Relaxed structures: HfZr3O8

In HfZr3O8, every O atom was replaced by S or Se. Each began in the structure of HfZr3O8, and the atoms and the lattice relaxed within its symmetry.

HfZr3O8 (P-4m2), relaxed in PBE (VASP):
{"group": "P-4m2", "cell": {"a": 3.614, "c": 10.535}, "sites": [["Hf", "1a", 0, 0, 0], ["O", "2g", 0, 0.5, 0.1517], ["O", "2g", 0, 0.5, 0.4026], ["O", "2g", 0, 0.5, 0.6535], ["O", "2g", 0, 0.5, 0.9045], ["Zr", "1d", 0, 0, 0.5], ["Zr", "2f", 0.5, 0.5, 0.2492]]}

HfZr3O8 (P-4m2), relaxed in revPBE (our DFT code):
{"group": "P-4m2", "cell": {"a": 3.634, "c": 10.679}, "sites": [["Hf", "1a", 0, 0, 0], ["O", "2g", 0, 0.5, 0.1553], ["O", "2g", 0, 0.5, 0.4058], ["O", "2g", 0, 0.5, 0.6561], ["O", "2g", 0, 0.5, 0.9065], ["Zr", "1d", 0, 0, 0.5], ["Zr", "2f", 0.5, 0.5, 0.2497]]}

HfZr3O8 (P-4m2), relaxed in r2SCAN+D3(BJ) (our DFT code):
{"group": "P-4m2", "cell": {"a": 3.587, "c": 10.395}, "sites": [["Hf", "1a", 0, 0, 0], ["O", "2g", 0, 0.5, 0.1497], ["O", "2g", 0, 0.5, 0.4003], ["O", "2g", 0, 0.5, 0.6508], ["O", "2g", 0, 0.5, 0.9017], ["Zr", "1d", 0, 0, 0.5], ["Zr", "2f", 0.5, 0.5, 0.2495]]}

HfZr3S8 (P-4m2), unstable to distortion according to a learned potential, relaxed in PBE (VASP):
{"group": "P-4m2", "cell": {"a": 4.406, "c": 12.812}, "sites": [["Hf", "1a", 0, 0, 0], ["S", "2g", 0, 0.5, 0.1491], ["S", "2g", 0, 0.5, 0.3996], ["S", "2g", 0, 0.5, 0.6501], ["S", "2g", 0, 0.5, 0.9013], ["Zr", "1d", 0, 0, 0.5], ["Zr", "2f", 0.5, 0.5, 0.2496]]}

HfZr3S8 (P-4m2), unstable to distortion according to a learned potential, relaxed in revPBE (our DFT code):
{"group": "P-4m2", "cell": {"a": 4.431, "c": 12.93}, "sites": [["Hf", "1a", 0, 0, 0], ["S", "2g", 0, 0.5, 0.1505], ["S", "2g", 0, 0.5, 0.4007], ["S", "2g", 0, 0.5, 0.6509], ["S", "2g", 0, 0.5, 0.9019], ["Zr", "1d", 0, 0, 0.5], ["Zr", "2f", 0.5, 0.5, 0.2499]]}

HfZr3S8 (P-4m2), unstable to distortion according to a learned potential, relaxed in r2SCAN+D3(BJ) (our DFT code):
{"group": "P-4m2", "cell": {"a": 4.381, "c": 12.755}, "sites": [["Hf", "1a", 0, 0, 0], ["S", "2g", 0, 0.5, 0.1497], ["S", "2g", 0, 0.5, 0.4], ["S", "2g", 0, 0.5, 0.6504], ["S", "2g", 0, 0.5, 0.9018], ["Zr", "1d", 0, 0, 0.5], ["Zr", "2f", 0.5, 0.5, 0.2497]]}

HfZr3Se8 (P-4m2), unstable to distortion according to a learned potential, relaxed in PBE (VASP):
{"group": "P-4m2", "cell": {"a": 4.64, "c": 13.472}, "sites": [["Hf", "1a", 0, 0, 0], ["Se", "2g", 0, 0.5, 0.1479], ["Se", "2g", 0, 0.5, 0.3982], ["Se", "2g", 0, 0.5, 0.6486], ["Se", "2g", 0, 0.5, 0.8998], ["Zr", "1d", 0, 0, 0.5], ["Zr", "2f", 0.5, 0.5, 0.2498]]}

HfZr3Se8 (P-4m2), unstable to distortion according to a learned potential, relaxed in r2SCAN+D3(BJ) (our DFT code):
{"group": "P-4m2", "cell": {"a": 4.605, "c": 13.386}, "sites": [["Hf", "1a", 0, 0, 0], ["Se", "2g", 0, 0.5, 0.1489], ["Se", "2g", 0, 0.5, 0.3992], ["Se", "2g", 0, 0.5, 0.6495], ["Se", "2g", 0, 0.5, 0.9008], ["Zr", "1d", 0, 0, 0.5], ["Zr", "2f", 0.5, 0.5, 0.2498]]}
